Relaxed structures: ScS

In ScS, every S atom was replaced by As, Se or Sb. Each began in the structure of ScS, and the atoms and the lattice relaxed within its symmetry.

ScS (Fm-3m), relaxed in AM05 (Quantum ESPRESSO):
{"group": "Fm-3m", "cell": {"a": 5.147}, "sites": [["S", "4a", 0, 0, 0], ["Sc", "4b", 0, 0, 0.5]]}

ScAs (Fm-3m), relaxed in AM05 (Quantum ESPRESSO):
{"group": "Fm-3m", "cell": {"a": 5.415}, "sites": [["As", "4a", 0, 0, 0], ["Sc", "4b", 0, 0, 0.5]]}

ScSe (Fm-3m), relaxed in AM05 (Quantum ESPRESSO):
{"group": "Fm-3m", "cell": {"a": 5.398}, "sites": [["Sc", "4b", 0, 0, 0.5], ["Se", "4a", 0, 0, 0]]}

ScSb (Fm-3m), relaxed in AM05 (Quantum ESPRESSO):
{"group": "Fm-3m", "cell": {"a": 5.803}, "sites": [["Sb", "4a", 0, 0, 0], ["Sc", "4b", 0, 0, 0.5]]}

ScSe (Fm-3m), held on the lattice of ScS, relaxed in PBEsol (our DFT code):
{"group": "Fm-3m", "cell": {"a": 5.147}, "sites": [["Sc", "4b", 0, 0, 0.5], ["Se", "4a", 0, 0, 0]]}

ScSe (Fm-3m), held on the lattice of ScS, relaxed in AM05 (Quantum ESPRESSO):
{"group": "Fm-3m", "cell": {"a": 5.147}, "sites": [["Sc", "4b", 0, 0, 0.5], ["Se", "4a", 0, 0, 0]]}

ScSe (Fm-3m), held on the lattice of ScS, relaxed in r2SCAN (our DFT code):
{"group": "Fm-3m", "cell": {"a": 5.209}, "sites": [["Sc", "4b", 0, 0, 0.5], ["Se", "4a", 0, 0, 0]]}
